Tetragonal NiFe7N2 from first principles

NiFe7N2 was derived from MnFe7N2 (P4/mmm; itself made from Fe4N by substitution) by replacing Mn by Ni.

The geometry is from PBE (420 eV cutoff) under symmetry constraints. Single-point runs followed with the hybrid HSE06 and r2SCAN. Values from the machine-learned potential SevenNet-l3i5 follow a separate relaxation.

Computing times, on virtual CPUs of a shared Intel Xeon (Granite Rapids) server
Method | k-points | One run
PBE | 8×8×4 | 89 s on 4 CPUs
r2SCAN | 8×8×4 | 2.9 min on 2 CPUs
HSE06 | 4×4×2 | 2.6 min on 6 CPUs
SevenNet-l3i5 | n/a | under 1 s on 1 CPU
One run is the wall time to compute the 10-atom cell from scratch, at fixed geometry with those k-points, plus any analysis of its bands, orbitals and charges, which differs between methods.

The density of states is a broadened average over interpolated bands, and can be 20% or more from the value at the Fermi level itself. The spins were started parallel, and another order may lie lower.

The crystal is tetragonal (P4/mmm). Its primitive cell in extended XYZ format, in Å:
10
Lattice="3.7746 0 0 0 3.7746 0 0 0 7.57" pbc="T T T"
N 1.887 1.887 1.889
N 1.887 1.887 5.681
Ni 0 0 0
Fe 1.887 1.887 0
Fe 1.887 0 1.868
Fe 0 1.887 1.868
Fe 1.887 1.887 3.785
Fe 1.887 0 5.702
Fe 0 1.887 5.702
Fe 0 0 3.785

At 0 K, SevenNet-l3i5 finds it unstable against strain.

Formation energy (eV/atom): PBE gives −0.043, SevenNet-l3i5 gives −0.066
Spin moment per atom (μB): PBE gives 1.79, HSE06 gives 2.07, r2SCAN gives 1.96
Volume per atom (Å³): PBE gives 10.79, SevenNet-l3i5 gives 10.24
Density of states at E_F (states/eV per atom): PBE gives 0.92, r2SCAN gives 0.56

It has no band gap in PBE, and the states at the Fermi level are mainly Fe d.